Computed properties of Pt2IrRh (P-6m2)

This crystal was built from Ru2IrRh (P-6m2; itself made from Ru by substitution) by replacing Ru by Pt.

The geometry is from PBEsol (420 eV cutoff) under symmetry constraints. Values from the machine-learned potential PET-OMat-S follow a separate relaxation.

Computing times, on virtual CPUs of a shared Intel Xeon (Granite Rapids) server
Method | k-points | One run
PBEsol | 16×16×5 | 50 s on 1 CPU
r2SCAN | 16×16×5 | 61 s on 1 CPU
PET-OMat-S | n/a | under 1 s on 1 CPU
One run is the wall time to compute the 4-atom cell from scratch, at fixed geometry with those k-points, plus any analysis of its bands, orbitals and charges, which differs between methods.

The plasma energy is the unscreened one, from the bands' slopes on the Fermi surface, which was sampled on a fine grid of its own, and not on the k-mesh. It is not the plasmon's energy, which is shifted by transitions between bands. Among metals that have been measured, Drude fits to optical data mostly come within 10% of such values for simple and noble metals. They are up to about 40% lower for transition metals and their compounds, and lower still for strongly correlated ones. The mean over directions is a root mean square. Spin-orbit coupling can matter with Ir and Pt: in tests on metals with 5d elements, it lowered the plasma energy by 5% typically and 17% at most. The resistivity is only the part that phonons cause in a perfect, ordered crystal, by the Boltzmann equation with harmonic phonons and no thermal expansion. In tests, half of 39 compounds measured 1.2 to 2 times PBEsol's, in part from their defects. A third measured more, carbides often several times as much, and a few somewhat less. Spin-orbit coupling is left out, and can matter with Ir or Pt: in tests with Ta, W, Re, Ir and Pt, leaving it out put the resistivity 4 to 36% low. With a mean free path under about 3 nm a real metal's resistivity begins to saturate. That is left out, and may be why PBEsol puts titanium's and vanadium's about 25% high. The mean over directions is the inverse of the mean conductivity, and is near a polycrystal's value.

The crystal is hexagonal (P-6m2). Its primitive cell in extended XYZ format, in Å:
4
Lattice="2.7258 0 0 -1.3629 2.3606 0 0 0 9.0063" pbc="T T T"
Pt 0 1.574 2.246
Pt 0 1.574 6.76
Rh 0 0 0
Ir 0 0 4.503

Formation energy (eV/atom): PBEsol gives 0.126, PET-OMat-S gives 0.106
Volume per atom (Å³): PBEsol gives 14.49, PET-OMat-S gives 15.02
Resistivity from phonons at 300 K (mean over directions), in μΩ cm: PBEsol gives 17.7
Drude plasma energy (mean over directions), in eV: PBEsol gives 7.01

It has no band gap in PBEsol, and the states at the Fermi level are mainly Pt d, Rh d and Ir d. r2SCAN in a DFT program disagrees on the resistivity from phonons at 300 K (mean over directions), giving 23.5 μΩ cm.

At 0 K, PBEsol finds no imaginary vibration in a supercell of 128 atoms. In PBEsol it is unstable against its elements.